Relaxed structures: InAl3O6

In InAl3O6, one Al atom in 12 (site 1 of 3) was replaced by Ge or Sn. All runs used one cell of 40 atoms, in which the atoms and the lattice relaxed.

InAl3O6 (R3), relaxed in PBE+D3(BJ) (VASP):
{"group": "R3", "cell": {"a": 4.977, "c": 13.356}, "sites": [["Al", "3a", 0, 0, 0.1531], ["Al", "3a", 0, 0, 0.6448], ["Al", "3a", 0, 0, 0.8509], ["In", "3a", 0, 0, 0.3677], ["O", "9b", 0.0089, 0.6554, 0.9104], ["O", "9b", 0.0235, 0.406, 0.4174]]}

Ge substituting for Al (site 1 of 3) in InAl3O6 (R3), 1 in 12, relaxed in PBEsol (GPAW) (doubtful):
{"group": "R3", "cell": {"a": 10.013, "c": 13.397}, "sites": [["Al", "3a", 0, 0, 0.1495], ["Al", "3a", 0, 0, 0.355], ["Al", "9b", 0.0004, 0.5008, 0.3561], ["Al", "9b", 0.0014, 0.5, 0.8475], ["Al", "9b", 0.0038, 0.5034, 0.1492], ["Ge", "3a", 0, 0, 0.8447], ["In", "3a", 0, 0, 0.6235], ["In", "9b", 0.1673, 0.3369, 0.9658], ["O", "9b", 0.002, 0.1601, 0.755], ["O", "9b", 0.0041, 0.177, 0.0895], ["O", "9b", 0.0057, 0.6785, 0.0899], ["O", "9b", 0.0117, 0.8054, 0.5838], ["O", "9b", 0.0139, 0.3091, 0.5832], ["O", "9b", 0.0266, 0.8721, 0.2502], ["O", "9b", 0.1708, 0.0111, 0.4242], ["O", "9b", 0.1788, 0.1454, 0.9146]]}

Ge substituting for Al (site 1 of 3) in InAl3O6 (R3), 1 in 12, relaxed in PBE+D3(BJ) (VASP):
{"group": "R3", "cell": {"a": 10.024, "c": 13.408}, "sites": [["Al", "3a", 0, 0, 0.1497], ["Al", "3a", 0, 0, 0.3552], ["Al", "9b", 0.0004, 0.5008, 0.3564], ["Al", "9b", 0.0014, 0.5, 0.8475], ["Al", "9b", 0.004, 0.5036, 0.1493], ["Ge", "3a", 0, 0, 0.8449], ["In", "3a", 0, 0, 0.6225], ["In", "9b", 0.1674, 0.3372, 0.9652], ["O", "9b", 0.002, 0.1615, 0.755], ["O", "9b", 0.0032, 0.1762, 0.0898], ["O", "9b", 0.0047, 0.6777, 0.0903], ["O", "9b", 0.0113, 0.8039, 0.5837], ["O", "9b", 0.0136, 0.3077, 0.5829], ["O", "9b", 0.0283, 0.8733, 0.2501], ["O", "9b", 0.1698, 0.0104, 0.4246], ["O", "9b", 0.1786, 0.1442, 0.9146]]}

Ge substituting for Al (site 1 of 3) in InAl3O6 (R3), 1 in 12, relaxed in LDA (CP2K):
{"group": "R3", "cell": {"a": 9.908, "c": 13.235}, "sites": [["Al", "3a", 0, 0, 0.15], ["Al", "3a", 0, 0, 0.3553], ["Al", "9b", 0.001, 0.501, 0.3562], ["Al", "9b", 0.0016, 0.4998, 0.8473], ["Al", "9b", 0.0034, 0.5037, 0.1496], ["Ge", "3a", 0, 0, 0.8436], ["In", "3a", 0, 0, 0.6193], ["In", "9b", 0.1676, 0.3369, 0.9642], ["O", "9b", 0.0024, 0.1592, 0.7558], ["O", "9b", 0.003, 0.177, 0.0902], ["O", "9b", 0.0052, 0.6791, 0.0903], ["O", "9b", 0.0118, 0.8016, 0.5841], ["O", "9b", 0.0143, 0.307, 0.5837], ["O", "9b", 0.0293, 0.8745, 0.2505], ["O", "9b", 0.17, 0.0108, 0.4253], ["O", "9b", 0.1761, 0.1417, 0.9135]]}

Sn substituting for Al (site 1 of 3) in InAl3O6 (R3), 1 in 12, relaxed in PBEsol (GPAW):
{"group": "R3", "cell": {"a": 10.092, "c": 13.462}, "sites": [["Al", "3a", 0, 0, 0.149], ["Al", "3a", 0, 0, 0.354], ["Al", "9b", 0.0019, 0.5008, 0.8477], ["Al", "9b", 0.0095, 0.5058, 0.1492], ["Al", "9b", 0.1654, 0.8318, 0.6897], ["In", "3a", 0, 0, 0.6238], ["In", "9b", 0.1671, 0.3402, 0.9671], ["O", "9b", 0.0047, 0.661, 0.7572], ["O", "9b", 0.0053, 0.1768, 0.0888], ["O", "9b", 0.0097, 0.8088, 0.5828], ["O", "9b", 0.0133, 0.3094, 0.581], ["O", "9b", 0.0264, 0.8723, 0.2496], ["O", "9b", 0.1668, 0.0007, 0.7525], ["O", "9b", 0.1699, 0.0124, 0.4233], ["O", "9b", 0.1772, 0.7028, 0.586], ["Sn", "3a", 0, 0, 0.8482]]}

Sn substituting for Al (site 1 of 3) in InAl3O6 (R3), 1 in 12, relaxed in PBE+D3(BJ) (VASP):
{"group": "R3", "cell": {"a": 10.107, "c": 13.484}, "sites": [["Al", "3a", 0, 0, 0.1492], ["Al", "3a", 0, 0, 0.3542], ["Al", "9b", 0.002, 0.501, 0.8477], ["Al", "9b", 0.0102, 0.5061, 0.1494], ["Al", "9b", 0.1654, 0.8314, 0.6901], ["In", "3a", 0, 0, 0.6232], ["In", "9b", 0.167, 0.3405, 0.9666], ["O", "9b", 0.0046, 0.176, 0.0892], ["O", "9b", 0.0046, 0.6761, 0.091], ["O", "9b", 0.009, 0.8078, 0.5824], ["O", "9b", 0.0127, 0.308, 0.5804], ["O", "9b", 0.0277, 0.8732, 0.2494], ["O", "9b", 0.165, 0.4978, 0.4191], ["O", "9b", 0.1688, 0.0117, 0.4233], ["O", "9b", 0.1777, 0.7042, 0.5866], ["Sn", "3a", 0, 0, 0.8479]]}

Sn substituting for Al (site 1 of 3) in InAl3O6 (R3), 1 in 12, relaxed in LDA (CP2K):
{"group": "R3", "cell": {"a": 9.993, "c": 13.307}, "sites": [["Al", "3a", 0, 0, 0.1494], ["Al", "3a", 0, 0, 0.3543], ["Al", "9b", 0.002, 0.5006, 0.8474], ["Al", "9b", 0.0096, 0.5062, 0.1494], ["Al", "9b", 0.1656, 0.832, 0.6897], ["In", "3a", 0, 0, 0.6215], ["In", "9b", 0.1675, 0.3407, 0.9658], ["O", "9b", 0.0047, 0.1768, 0.0894], ["O", "9b", 0.0052, 0.6772, 0.091], ["O", "9b", 0.0096, 0.8065, 0.5829], ["O", "9b", 0.0135, 0.3075, 0.5811], ["O", "9b", 0.0289, 0.8745, 0.2498], ["O", "9b", 0.1668, 0.4998, 0.4195], ["O", "9b", 0.169, 0.0122, 0.4241], ["O", "9b", 0.1793, 0.7042, 0.5856], ["Sn", "3a", 0, 0, 0.8476]]}
